Relaxed structures from a DFT study of In on Ge's site in GeO2 (P42/mnm)

They can include metastable forms and reference structures, such as a clean host or a free molecule. Learned potentials proposed many of the starting structures, and made any amorphous part.

A periodic cell (Ge31InO64, net moment 1 μB), relaxed in DD-RSH-CAM:
96
Lattice="0 8.8233 -5.7402 8.8233 0 -5.7402 -8.8233 0 -5.7402" pbc="T T T"
O 0.917 7.903 -15.583
O -1.34 7.462 -14.353
O 0.851 3.564 -12.93
O -0.852 5.259 -12.919
Ge -2.201 6.615 -12.914
Ge 2.202 6.618 -12.923
O -3.56 7.969 -12.913
O 0.826 7.994 -12.895
O 5.256 7.969 -12.93
O -1.339 3.025 -11.488
O 3.094 3.107 -11.487
Ge -0.001 4.402 -11.487
Ge 4.395 4.424 -11.481
O 5.712 5.726 -11.488
O -3.056 5.755 -11.486
O 1.355 5.765 -11.495
O -5.793 7.475 -11.467
O -1.361 7.462 -11.483
O 3.055 7.465 -11.495
Ge 4.418 8.821 -11.487
Ge 2.236 2.247 -10.052
O -3.553 3.55 -10.057
O -5.225 5.221 -10.059
O -0.855 5.252 -10.057
Ge -2.205 6.61 -10.05
Ge 2.209 6.611 -10.056
Ge 6.573 6.584 -10.052
O -3.57 7.964 -10.055
O 0.854 7.966 -10.072
Ge -2.217 2.214 -10.022
O 0.849 3.56 -10.044
O 5.247 3.573 -10.042
O 3.55 5.269 -10.042
Ge -6.5 6.497 -10.044
O 5.26 7.971 -10.045
O -0.912 0.91 -9.855
Ge 0.001 8.819 -8.662
O 1.358 1.337 -8.612
O -3.096 1.379 -8.586
O 5.717 1.386 -8.642
O -5.748 3.064 -8.623
O -1.382 3.092 -8.586
O 3.053 3.061 -8.605
O 7.434 3.104 -8.642
Ge -4.393 4.389 -8.601
Ge -0.001 4.412 -8.613
Ge 4.4 4.42 -8.618
O -3.068 5.745 -8.623
O 1.371 5.734 -8.633
O -7.455 5.751 -8.624
O 5.759 5.767 -8.606
O -1.374 7.446 -8.626
O 3.086 7.448 -8.633
O -5.753 7.451 -8.624
Ge 4.408 8.821 -8.613
Ge -0.087 0.084 -8.492
O 0.89 7.93 -7.337
O -5.262 0.845 -7.18
O 3.561 0.849 -7.179
Ge -6.588 2.23 -7.185
Ge -2.241 2.238 -7.163
Ge 2.206 2.198 -7.174
Ge 6.609 2.211 -7.213
O -3.569 3.566 -7.173
O 0.851 3.557 -7.173
O 5.263 3.557 -7.189
O -5.271 5.267 -7.199
O -0.848 5.258 -7.18
O 3.557 5.263 -7.17
Ge -2.234 6.584 -7.185
Ge 2.187 6.633 -7.206
O -0.887 0.884 -7.099
In 8.748 0.07 -5.775
Ge 4.434 4.387 -5.764
Ge -4.415 0.007 -5.742
Ge -0.003 0 -5.716
O 5.796 1.335 -5.748
O -7.363 1.442 -5.735
O -3.08 1.372 -5.737
O 1.357 1.357 -5.742
O -1.375 3.077 -5.737
O 3.065 3.053 -5.746
Ge -0.01 4.411 -5.742
O 1.345 5.79 -5.727
O -1.446 7.359 -5.736
O -5.27 0.85 -4.305
O -0.859 0.856 -4.333
O 3.569 0.851 -4.317
Ge -2.224 2.221 -4.313
Ge 2.211 2.201 -4.311
O 0.856 3.567 -4.315
O -0.854 5.266 -4.306
Ge -4.406 0.009 -2.88
O 1.375 1.371 -2.886
Ge -0.013 4.403 -2.88
O -0.926 0.923 -1.659
